Relaxed structures: InGaAs2

One point defect at a time was put into InGaAs2: In-on-Ga antisite; In-on-As antisite (next to 1 Ga and 3 In); In vacancy. The perfect cell has 28 atoms. Its lattice was held, and the atoms relaxed.

A neutral In-on-Ga antisite in InGaAs2 (R3m), 28-atom cell, relaxed in PBEsol (VASP):
{"group": "R3", "cell": {"a": 10.994, "c": 20.427}, "sites": [["As", "3a", 0, 0, 0.2157], ["As", "3a", 0, 0, 0.7188], ["As", "9b", 0.0452, 0.8068, 0.3861], ["As", "9b", 0.0483, 0.8104, 0.8762], ["As", "9b", 0.1329, 0.4153, 0.7171], ["As", "9b", 0.1445, 0.4291, 0.2078], ["Ga", "9b", 0.0454, 0.8105, 0.7566], ["Ga", "9b", 0.1429, 0.432, 0.0884], ["In", "3a", 0, 0, 0.0887], ["In", "3a", 0, 0, 0.5898], ["In", "9b", 0.0484, 0.8075, 0.2578], ["In", "9b", 0.1414, 0.4258, 0.589]]}

A neutral In-on-As antisite (next to 1 Ga and 3 In) in InGaAs2 (R3m), 28-atom cell, relaxed in PBEsol (VASP):
{"group": "R3", "cell": {"a": 10.994, "c": 20.427}, "sites": [["As", "3a", 0, 0, 0.7199], ["As", "9b", 0.0502, 0.8086, 0.3904], ["As", "9b", 0.0518, 0.8109, 0.8766], ["As", "9b", 0.1409, 0.4259, 0.7146], ["As", "9b", 0.1469, 0.4254, 0.2083], ["Ga", "3a", 0, 0, 0.079], ["Ga", "9b", 0.0518, 0.8124, 0.7571], ["Ga", "9b", 0.1429, 0.4254, 0.0887], ["In", "3a", 0, 0, 0.201], ["In", "3a", 0, 0, 0.5904], ["In", "9b", 0.0466, 0.8077, 0.2638], ["In", "9b", 0.1412, 0.4224, 0.5871]]}

A neutral In vacancy in InGaAs2 (R3m), 28-atom cell, spin-polarized, relaxed in PBEsol (VASP):
{"group": "R3", "cell": {"a": 10.994, "c": 20.427}, "sites": [["As", "3a", 0, 0, 0.4223], ["As", "3a", 0, 0, 0.9238], ["As", "9b", 0.0479, 0.8083, 0.0985], ["As", "9b", 0.0525, 0.8127, 0.5907], ["As", "9b", 0.1399, 0.4263, 0.4349], ["As", "9b", 0.1815, 0.4805, 0.9274], ["Ga", "3a", 0, 0, 0.8027], ["Ga", "9b", 0.0453, 0.815, 0.4689], ["Ga", "9b", 0.1457, 0.4329, 0.807], ["In", "9b", 0.065, 0.8119, 0.9676], ["In", "9b", 0.1357, 0.4135, 0.304]]}
